Relaxed structures: HfO2

Films of HfO2 with (110) faces were cut to different thicknesses. Each has the bulk's composition, and bare surfaces. The in-plane lattice was held at the bulk's, and all atoms relaxed.

HfO2 (P42/mnm), relaxed in r2SCAN:
{"group": "P4_2/mnm", "cell": {"a": 4.838, "c": 3.22}, "sites": [["Hf", "2b", 0, 0, 0.5], ["O", "4g", 0.1949, 0.8051, 0]]}

HfO2 (P42/mnm), relaxed in r2SCAN+rVV10:
{"group": "P4_2/mnm", "cell": {"a": 4.825, "c": 3.217}, "sites": [["Hf", "2b", 0, 0, 0.5], ["O", "4g", 0.195, 0.805, 0]]}

The (110) surface of HfO2 (P42/mnm), 3.5 Å film, relaxed in r2SCAN:
6
Lattice="6.8424 0 0 0 3.2203 0 0 0 15.6892" pbc="T T F"
O 0 1.61 6.569
Hf 0 0 7.845
O 2.183 0 7.845
O 4.66 0 7.845
Hf 3.421 1.61 7.845
O 0 1.61 9.121

The (110) surface of HfO2 (P42/mnm), 3.5 Å film, relaxed in PBE:
6
Lattice="6.9023 0 0 0 3.2376 0 0 0 15.6892" pbc="T T F"
O 0 1.619 6.561
Hf 0 0 7.845
O 2.199 0 7.845
O 4.703 0 7.845
Hf 3.451 1.619 7.845
O 0 1.619 9.128

The (110) surface of HfO2 (P42/mnm), 3.5 Å film, relaxed in r2SCAN+rVV10:
6
Lattice="6.8236 0 0 0 3.2166 0 0 0 15.6892" pbc="T T F"
O 0 1.608 6.568
Hf 0 0 7.845
O 2.175 0 7.845
O 4.649 0 7.845
Hf 3.412 1.608 7.845
O 0 1.608 9.121

The (110) surface of HfO2 (P42/mnm), 6.9 Å film, relaxed in r2SCAN:
12
Lattice="6.8424 0 0 0 3.2203 0 0 0 19.1404" pbc="T T F"
O 0 1.61 6.407
Hf 0 0 7.512
O 2.126 0 7.782
O 4.717 0 7.782
Hf 3.421 1.61 8.141
O 0 1.61 9.09
O 3.421 1.61 10.051
Hf 0 1.61 10.999
O 1.296 0 11.358
O 5.547 0 11.358
Hf 3.421 0 11.628
O 3.421 1.61 12.733

The (110) surface of HfO2 (P42/mnm), 6.9 Å film, relaxed in PBE:
12
Lattice="6.9023 0 0 0 3.2376 0 0 0 19.1404" pbc="T T F"
O 0 1.619 6.382
Hf 0 0 7.496
O 2.147 0 7.757
O 4.756 0 7.757
Hf 3.451 1.619 8.127
O 0 1.619 9.09
O 3.451 1.619 10.05
Hf 0 1.619 11.013
O 1.305 0 11.383
O 5.598 0 11.383
Hf 3.451 0 11.645
O 3.451 1.619 12.758

The (110) surface of HfO2 (P42/mnm), 6.9 Å film, relaxed in r2SCAN+rVV10:
12
Lattice="6.8236 0 0 0 3.2166 0 0 0 19.1404" pbc="T T F"
O 0 1.608 6.406
Hf 0 0 7.513
O 2.118 0 7.79
O 4.705 0 7.79
Hf 3.412 1.608 8.147
O 0 1.608 9.085
O 3.412 1.608 10.055
Hf 0 1.608 10.993
O 1.293 0 11.35
O 5.53 0 11.35
Hf 3.412 0 11.627
O 3.412 1.608 12.734

The (110) surface of HfO2 (P42/mnm), 10.4 Å film, relaxed in r2SCAN:
18
Lattice="6.8424 0 0 0 3.2203 0 0 0 22.5915" pbc="T T F"
O 0 1.61 6.581
Hf 0 0 7.714
O 2.154 0 7.738
O 4.689 0 7.738
Hf 3.421 1.61 7.991
O 0 1.61 9.236
O 3.421 1.61 9.956
O 1.379 0 11.296
Hf 3.421 0 11.296
O 5.464 0 11.296
Hf 0 1.61 11.296
O 3.421 1.61 12.636
O 0 1.61 13.356
Hf 3.421 1.61 14.6
Hf 0 0 14.877
O 2.154 0 14.854
O 4.689 0 14.854
O 0 1.61 16.011

The (110) surface of HfO2 (P42/mnm), 10.4 Å film, relaxed in PBE:
18
Lattice="6.9023 0 0 0 3.2376 0 0 0 22.5915" pbc="T T F"
O 0 1.619 6.541
Hf 0 0 7.682
O 2.175 0 7.696
O 4.727 0 7.696
Hf 3.451 1.619 7.965
O 0 1.619 9.22
O 3.451 1.619 9.944
O 1.393 0 11.296
Hf 3.451 0 11.296
O 5.51 0 11.296
Hf 0 1.619 11.296
O 3.451 1.619 12.647
O 0 1.619 13.371
Hf 3.451 1.619 14.627
Hf 0 0 14.909
O 2.175 0 14.896
O 4.727 0 14.896
O 0 1.619 16.05

The (110) surface of HfO2 (P42/mnm), 10.4 Å film, relaxed in r2SCAN+rVV10:
18
Lattice="6.8236 0 0 0 3.2166 0 0 0 22.5915" pbc="T T F"
O 0 1.608 6.587
Hf 0 0 7.722
O 2.146 0 7.749
O 4.678 0 7.749
Hf 3.412 1.608 7.998
O 0 1.608 9.239
O 3.412 1.608 9.959
O 1.374 0 11.296
Hf 3.412 0 11.296
O 5.449 0 11.296
Hf 0 1.608 11.296
O 3.412 1.608 12.632
O 0 1.608 13.352
Hf 3.412 1.608 14.594
O 2.146 0 14.843
O 4.678 0 14.843
Hf 0 0 14.869
O 0 1.608 16.005

The (110) surface of HfO2 (P42/mnm), 13.8 Å film, relaxed in r2SCAN:
24
Lattice="6.8424 0 0 0 3.2203 0 0 0 26.0426" pbc="T T F"
O 0 1.61 6.468
Hf 0 0 7.586
O 2.142 0 7.774
O 4.7 0 7.774
Hf 3.421 1.61 8.097
O 0 1.61 9.133
O 3.421 1.61 10.038
Hf 0 1.61 11.105
O 1.347 0 11.279
O 5.495 0 11.279
Hf 3.421 0 11.487
O 3.421 1.61 12.72
O 0 1.61 13.323
Hf 0 0 14.556
O 2.074 0 14.764
O 4.768 0 14.764
Hf 3.421 1.61 14.937
O 0 1.61 16.005
O 3.421 1.61 16.91
Hf 0 1.61 17.945
O 1.279 0 18.269
O 5.563 0 18.269
Hf 3.421 0 18.456
O 3.421 1.61 19.575

The (110) surface of HfO2 (P42/mnm), 13.8 Å film, relaxed in PBE:
24
Lattice="6.9023 0 0 0 3.2376 0 0 0 26.0426" pbc="T T F"
O 0 1.619 6.408
Hf 0 0 7.534
O 2.163 0 7.712
O 4.739 0 7.712
Hf 3.451 1.619 8.049
O 0 1.619 9.099
O 3.451 1.619 10.002
Hf 0 1.619 11.083
O 1.358 0 11.261
O 5.544 0 11.261
Hf 3.451 0 11.468
O 3.451 1.619 12.707
O 0 1.619 13.335
Hf 0 0 14.574
O 2.093 0 14.782
O 4.809 0 14.782
Hf 3.451 1.619 14.96
O 0 1.619 16.041
O 3.451 1.619 16.944
Hf 0 1.619 17.994
O 1.288 0 18.33
O 5.614 0 18.33
Hf 3.451 0 18.508
O 3.451 1.619 19.634

The (110) surface of HfO2 (P42/mnm), 13.8 Å film, relaxed in r2SCAN+rVV10:
24
Lattice="6.8236 0 0 0 3.2166 0 0 0 26.0426" pbc="T T F"
O 0 1.608 6.477
Hf 0 0 7.598
O 2.135 0 7.793
O 4.689 0 7.793
Hf 3.412 1.608 8.115
O 0 1.608 9.139
O 3.412 1.608 10.053
Hf 0 1.608 11.109
O 1.344 0 11.283
O 5.479 0 11.283
Hf 3.412 0 11.496
O 3.412 1.608 12.729
O 0 1.608 13.313
Hf 0 0 14.546
O 2.067 0 14.759
O 4.756 0 14.759
Hf 3.412 1.608 14.933
O 0 1.608 15.99
O 3.412 1.608 16.904
Hf 0 1.608 17.928
O 1.277 0 18.249
O 5.546 0 18.249
Hf 3.412 0 18.445
O 3.412 1.608 19.566
